Crystal record: Cd2Pb2Sb3P (C2)

This crystal was modelled from ZnGeP2 (I-42d) by replacing 75% of the P by Sb in an ordered pattern, then replacing Zn by Cd, then replacing Ge by Pb.

Our DFT code relaxed the cell in PBEsol, with our DFT code's soft PAW datasets, plane waves to 420 eV, Gaussian smearing of 0.1 eV. A copy was also relaxed with the machine-learned potential PET-MAD-S 1.6.

Computing times, on virtual CPUs of a shared AMD EPYC server
Method | k-points | One run
PBEsol (our DFT code) | 8×8×8 | 2.5 min on 2 CPUs
r2SCAN (VASP) | 8×8×8 | not given
TM (VASP) | 8×8×8 | not given
HSE06 (our DFT code) | 8×8×8 | 1.9 min on 16 CPUs
PET-MAD-S 1.6 | n/a | under 1 s on 1 CPU
One run is the wall time to compute the 8-atom cell from scratch, at fixed geometry with those k-points, plus any analysis of its bands, orbitals and charges, which differs between methods.

The formation energy's elemental references include orthorhombic P. The density of states is a broadened average over interpolated bands, and can be 20% or more from the value at the Fermi level itself.

Method | Formation energy (eV/atom) | Volume per atom (Å³) | Bulk modulus (GPa) | Density of states at E_F (states/eV per atom)
PBEsol | 0.126 | 33.17 | n/a | 0.11
PET-MAD-S 1.6 | 0.016 | 33.78 | 41 | n/a

It has no band gap in PBEsol.

At 0 K, PET-MAD-S 1.6 finds no imaginary vibration in a supercell of 64 atoms. In PBEsol it is unstable against its elements.

{"space_group": "C2 (No. 5)", "abc_angstrom": [14.256, 6.466, 6.38], "angles": [90, 115.53, 90], "sites": [["Sb", "4c", 0.2515, 0.6341, 0.2247], ["Sb", "2a", 0, 0.1142, 0], ["P", "2b", 0, 0.6252, 0.5], ["Cd", "4c", 0.3872, 0.3545, 0.1654], ["Pb", "4c", 0.123, 0.3917, 0.3815]]}